MoIn4 (Im-3m)

The starting structure is a calculated one from the Alexandria database (agm003194520).

We optimised the atoms and lattice with plane-wave r2SCAN in our DFT code, keeping the symmetry. For comparison we relaxed it with the hybrid HSE06 (our DFT code), PBEsol (our DFT code) and the machine-learned potential MACE-MPA-0.

Computing times, on virtual CPUs of a shared AMD EPYC server
Method | k-points | One run
r2SCAN (our DFT code) | 9×9×9 | 24 s on 1 CPU
r2SCAN (GPAW) | 9×9×9 | not given
PBEsol (our DFT code) | 9×9×9 | 19 s on 1 CPU
TM (VASP) | 9×9×9 | not given
r2SCAN (our DFT code, second run) | 9×9×9 | 20 s on 1 CPU
HISS (our DFT code) | 7×7×7 | 62 s on 4 CPUs
HSE06 (our DFT code) | 7×7×7 | 61 s on 4 CPUs
MACE-MPA-0 | n/a | under 1 s on 1 CPU
PBEsol+DMFT (w2dynamics) | 12×12×12 | not given
One run is the wall time to compute the 5-atom cell from scratch, at fixed geometry with those k-points, plus any analysis of its bands, orbitals and charges, which differs between methods. DMFT's k-points and times are for primitive cells, which can have fewer atoms, and one run covers its bands and all the iterations of its loop.

HSE06 tends to make a metal's bands too wide and its moments too large, so a GGA is often nearer to measurement. The density of states is a broadened average over interpolated bands, and can be 20% or more from the value at the Fermi level itself.

Property | r2SCAN | HSE06 | PBEsol | MACE-MPA-0
Formation energy (eV/atom) | −0.057 | −0.028 | 0.034 | 0.105
Volume per atom (Å³) | 25.70 | 25.58 | 25.15 | 25.62
Bulk modulus (GPa) | n/a | 79 | 79 | 73
Density of states at E_F (states/eV per atom) | 0.08 | 0.04 | 0.09 | n/a
Shear modulus (GPa) | n/a | 56 | 53 | 39
Debye temperature from elasticity (K) | n/a | 311 | 302 | 263
Highest phonon at Γ (cm⁻¹) | 238 | 238 | 243 | 208

It has no band gap in r2SCAN, and the states at the Fermi level are mainly Mo d and In p. It has none in HISS or HSE06 either. Dynamical mean-field theory (PBEsol+DMFT in w2dynamics; U = 3.2 eV and J = 0.53 eV on Mo d) describes the paramagnet at 600 K. Such results depend on U and J. The paramagnet is a Fermi liquid. It has a mass enhancement of 1.1 and no large unscreened d moment.

At 0 K, r2SCAN finds no imaginary vibration at the zone centre, though MACE-MPA-0 finds a vibration that is very soft or unstable.

The crystal is cubic (Im-3m). Its primitive cell in fractional coordinates:
a, b, c = 5.506, 5.506, 5.506 Å; α, β, γ = 109.47°, 109.47°, 109.47°
Mo 0 0 0
In 0.5 0.5 0.5
In 0.5 0 0
In 0 0 0.5
In 0 0.5 0